Relaxed structures: Hf2ZrTi3N6

Hydrostatic pressure was applied to Hf2ZrTi3N6. The atoms and the lattice relaxed at each pressure.

Hf2ZrTi3N6 (C2/m), relaxed in LDA (VASP):
{"group": "C2/m", "cell": {"a": 5.34, "b": 9.249, "c": 5.291, "beta": 109.68}, "sites": [["Hf", "4g", 0, 0.3335, 0], ["N", "4i", 0.2496, 0.5, 0.2624], ["N", "8j", 0.2438, 0.331, 0.7381], ["Ti", "2d", 0, 0.5, 0.5], ["Ti", "4h", 0, 0.1661, 0.5], ["Zr", "2a", 0, 0, 0]]}

Hf2ZrTi3N6 (C2/m), relaxed in TM (VASP):
{"group": "C2/m", "cell": {"a": 5.404, "b": 9.362, "c": 5.354, "beta": 109.67}, "sites": [["Hf", "4g", 0, 0.3335, 0], ["N", "4i", 0.2485, 0.5, 0.2613], ["N", "8j", 0.2439, 0.3307, 0.7393], ["Ti", "2d", 0, 0.5, 0.5], ["Ti", "4h", 0, 0.166, 0.5], ["Zr", "2a", 0, 0, 0]]}

Hf2ZrTi3N6 (C2/m), relaxed in HSEsol+SOC (our DFT code):
{"group": "C2/m", "cell": {"a": 5.344, "b": 9.264, "c": 5.309, "beta": 109.62}, "sites": [["Hf", "4g", 0, 0.3335, 0], ["N", "4i", 0.2495, 0, 0.7354], ["N", "8j", 0.2435, 0.3313, 0.7365], ["Ti", "2d", 0, 0.5, 0.5], ["Ti", "4h", 0, 0.1669, 0.5], ["Zr", "2a", 0, 0, 0]]}

Hf2ZrTi3N6 (C2/m), at 3 GPa, relaxed in r2SCAN (our DFT code):
{"group": "C2/m", "cell": {"a": 5.391, "b": 9.339, "c": 5.342, "beta": 109.67}, "sites": [["Hf", "4g", 0, 0.3335, 0], ["N", "4i", 0.2494, 0.5, 0.262], ["N", "8j", 0.244, 0.331, 0.7388], ["Ti", "2d", 0, 0.5, 0.5], ["Ti", "4h", 0, 0.1664, 0.5], ["Zr", "2a", 0, 0, 0]]}

Hf2ZrTi3N6 (C2/m), at 3 GPa, relaxed in PBEsol (our DFT code):
{"group": "C2/m", "cell": {"a": 5.353, "b": 9.272, "c": 5.311, "beta": 109.66}, "sites": [["Hf", "4g", 0, 0.3335, 0], ["N", "4i", 0.2493, 0, 0.7363], ["N", "8j", 0.2437, 0.3314, 0.7368], ["Ti", "2d", 0, 0.5, 0.5], ["Ti", "4h", 0, 0.1662, 0.5], ["Zr", "2a", 0, 0, 0]]}

Hf2ZrTi3N6 (C2/m), at 3 GPa, relaxed in r2SCAN+rVV10 (our DFT code):
{"group": "C2/m", "cell": {"a": 5.38, "b": 9.319, "c": 5.332, "beta": 109.66}, "sites": [["Hf", "4g", 0, 0.3335, 0], ["N", "4i", 0.2495, 0.5, 0.2624], ["N", "8j", 0.2439, 0.331, 0.7384], ["Ti", "2d", 0, 0.5, 0.5], ["Ti", "4h", 0, 0.1663, 0.5], ["Zr", "2a", 0, 0, 0]]}

Hf2ZrTi3N6 (C2/m), at 3 GPa, relaxed in HSEsol+SOC (our DFT code):
{"group": "C2/m", "cell": {"a": 5.326, "b": 9.233, "c": 5.292, "beta": 109.63}, "sites": [["Hf", "4g", 0, 0.3335, 0], ["N", "4i", 0.2491, 0, 0.7349], ["N", "8j", 0.2434, 0.3313, 0.736], ["Ti", "2d", 0, 0.5, 0.5], ["Ti", "4h", 0, 0.1666, 0.5], ["Zr", "2a", 0, 0, 0]]}

Hf2ZrTi3N6 (C2/m), at 6 GPa, relaxed in r2SCAN (our DFT code):
{"group": "C2/m", "cell": {"a": 5.372, "b": 9.306, "c": 5.324, "beta": 109.67}, "sites": [["Hf", "4g", 0, 0.3335, 0], ["N", "4i", 0.2496, 0.5, 0.2625], ["N", "8j", 0.2439, 0.3311, 0.7383], ["Ti", "2d", 0, 0.5, 0.5], ["Ti", "4h", 0, 0.1663, 0.5], ["Zr", "2a", 0, 0, 0]]}

Hf2ZrTi3N6 (C2/m), at 6 GPa, relaxed in PBEsol (our DFT code):
{"group": "C2/m", "cell": {"a": 5.334, "b": 9.24, "c": 5.294, "beta": 109.65}, "sites": [["Hf", "4g", 0, 0.3335, 0], ["N", "4i", 0.2491, 0, 0.7359], ["N", "8j", 0.2435, 0.3314, 0.7363], ["Ti", "2d", 0, 0.5, 0.5], ["Ti", "4h", 0, 0.1661, 0.5], ["Zr", "2a", 0, 0, 0]]}

Hf2ZrTi3N6 (C2/m), at 6 GPa, relaxed in r2SCAN+rVV10 (our DFT code):
{"group": "C2/m", "cell": {"a": 5.361, "b": 9.287, "c": 5.315, "beta": 109.66}, "sites": [["Hf", "4g", 0, 0.3335, 0], ["N", "4i", 0.2498, 0.5, 0.2628], ["N", "8j", 0.2438, 0.3311, 0.7379], ["Ti", "2d", 0, 0.5, 0.5], ["Ti", "4h", 0, 0.1662, 0.5], ["Zr", "2a", 0, 0, 0]]}

Hf2ZrTi3N6 (C2/m), at 6 GPa, relaxed in HSEsol+SOC (our DFT code):
{"group": "C2/m", "cell": {"a": 5.309, "b": 9.203, "c": 5.277, "beta": 109.62}, "sites": [["Hf", "4g", 0, 0.3335, 0], ["N", "4i", 0.2489, 0, 0.7346], ["N", "8j", 0.2433, 0.3314, 0.7355], ["Ti", "2d", 0, 0.5, 0.5], ["Ti", "4h", 0, 0.1665, 0.5], ["Zr", "2a", 0, 0, 0]]}

Hf2ZrTi3N6 (C2/m), at 9 GPa, relaxed in r2SCAN (our DFT code):
{"group": "C2/m", "cell": {"a": 5.354, "b": 9.275, "c": 5.308, "beta": 109.66}, "sites": [["Hf", "4g", 0, 0.3335, 0], ["N", "4i", 0.2499, 0.5, 0.2629], ["N", "8j", 0.2437, 0.3311, 0.7378], ["Ti", "2d", 0, 0.5, 0.5], ["Ti", "4h", 0, 0.1662, 0.5], ["Zr", "2a", 0, 0, 0]]}

Hf2ZrTi3N6 (C2/m), at 9 GPa, relaxed in PBEsol (our DFT code):
{"group": "C2/m", "cell": {"a": 5.317, "b": 9.21, "c": 5.278, "beta": 109.65}, "sites": [["Hf", "4g", 0, 0.3335, 0], ["N", "4i", 0.2489, 0, 0.7355], ["N", "8j", 0.2434, 0.3314, 0.7359], ["Ti", "2d", 0, 0.5, 0.5], ["Ti", "4h", 0, 0.1661, 0.5], ["Zr", "2a", 0, 0, 0]]}

Hf2ZrTi3N6 (C2/m), at 9 GPa, relaxed in r2SCAN+rVV10 (our DFT code):
{"group": "C2/m", "cell": {"a": 5.343, "b": 9.256, "c": 5.298, "beta": 109.66}, "sites": [["Hf", "4g", 0, 0.3335, 0], ["N", "4i", 0.25, 0, 0.7368], ["N", "8j", 0.2436, 0.3311, 0.7375], ["Ti", "2d", 0, 0.5, 0.5], ["Ti", "4h", 0, 0.1662, 0.5], ["Zr", "2a", 0, 0, 0]]}

Hf2ZrTi3N6 (C2/m), at 9 GPa, relaxed in HSEsol+SOC (our DFT code):
{"group": "C2/m", "cell": {"a": 5.292, "b": 9.173, "c": 5.262, "beta": 109.61}, "sites": [["Hf", "4g", 0, 0.3335, 0], ["N", "4i", 0.2487, 0, 0.7342], ["N", "8j", 0.2432, 0.3314, 0.7351], ["Ti", "2d", 0, 0.5, 0.5], ["Ti", "4h", 0, 0.1664, 0.5], ["Zr", "2a", 0, 0, 0]]}

Hf2ZrTi3N6 (C2/m), at 12 GPa, relaxed in r2SCAN (our DFT code):
{"group": "C2/m", "cell": {"a": 5.337, "b": 9.245, "c": 5.292, "beta": 109.66}, "sites": [["Hf", "4g", 0, 0.3335, 0], ["N", "4i", 0.2499, 0, 0.7367], ["N", "8j", 0.2436, 0.3311, 0.7374], ["Ti", "2d", 0, 0.5, 0.5], ["Ti", "4h", 0, 0.1661, 0.5], ["Zr", "2a", 0, 0, 0]]}

Hf2ZrTi3N6 (C2/m), at 12 GPa, relaxed in PBEsol (our DFT code):
{"group": "C2/m", "cell": {"a": 5.3, "b": 9.181, "c": 5.262, "beta": 109.65}, "sites": [["Hf", "4g", 0, 0.3335, 0], ["N", "4i", 0.2487, 0, 0.7352], ["N", "8j", 0.2433, 0.3315, 0.7355], ["Ti", "2d", 0, 0.5, 0.5], ["Ti", "4h", 0, 0.166, 0.5], ["Zr", "2a", 0, 0, 0]]}

Hf2ZrTi3N6 (C2/m), at 12 GPa, relaxed in LDA (VASP):
{"group": "C2/m", "cell": {"a": 5.273, "b": 9.133, "c": 5.228, "beta": 109.66}, "sites": [["Hf", "4g", 0, 0.3335, 0], ["N", "4i", 0.2497, 0, 0.7362], ["N", "8j", 0.2433, 0.3312, 0.7365], ["Ti", "2d", 0, 0.5, 0.5], ["Ti", "4h", 0, 0.1659, 0.5], ["Zr", "2a", 0, 0, 0]]}

Hf2ZrTi3N6 (C2/m), at 12 GPa, relaxed in TM (VASP):
{"group": "C2/m", "cell": {"a": 5.329, "b": 9.233, "c": 5.284, "beta": 109.67}, "sites": [["Hf", "4g", 0, 0.3335, 0], ["N", "4i", 0.2495, 0.5, 0.2631], ["N", "8j", 0.2434, 0.3309, 0.7373], ["Ti", "2d", 0, 0.5, 0.5], ["Ti", "4h", 0, 0.1657, 0.5], ["Zr", "2a", 0, 0, 0]]}

Hf2ZrTi3N6 (C2/m), at 12 GPa, relaxed in r2SCAN+rVV10 (our DFT code):
{"group": "C2/m", "cell": {"a": 5.326, "b": 9.227, "c": 5.283, "beta": 109.65}, "sites": [["Hf", "4g", 0, 0.3335, 0], ["N", "4i", 0.2498, 0, 0.7364], ["N", "8j", 0.2435, 0.3311, 0.737], ["Ti", "2d", 0, 0.5, 0.5], ["Ti", "4h", 0, 0.1661, 0.5], ["Zr", "2a", 0, 0, 0]]}

Hf2ZrTi3N6 (C2/m), at 12 GPa, relaxed in HSE06 (our DFT code):
{"group": "C2/m", "cell": {"a": 5.309, "b": 9.205, "c": 5.277, "beta": 109.62}, "sites": [["Hf", "4g", 0, 0.3335, 0], ["N", "4i", 0.2487, 0, 0.7344], ["N", "8j", 0.2434, 0.3314, 0.7354], ["Ti", "2d", 0, 0.5, 0.5], ["Ti", "4h", 0, 0.1663, 0.5], ["Zr", "2a", 0, 0, 0]]}

Hf2ZrTi3N6 (C2/m), at 12 GPa, relaxed in HSEsol+SOC (our DFT code):
{"group": "C2/m", "cell": {"a": 5.276, "b": 9.146, "c": 5.248, "beta": 109.6}, "sites": [["Hf", "4g", 0, 0.3335, 0], ["N", "4i", 0.2486, 0, 0.7339], ["N", "8j", 0.2431, 0.3314, 0.7347], ["Ti", "2d", 0, 0.5, 0.5], ["Ti", "4h", 0, 0.1663, 0.5], ["Zr", "2a", 0, 0, 0]]}
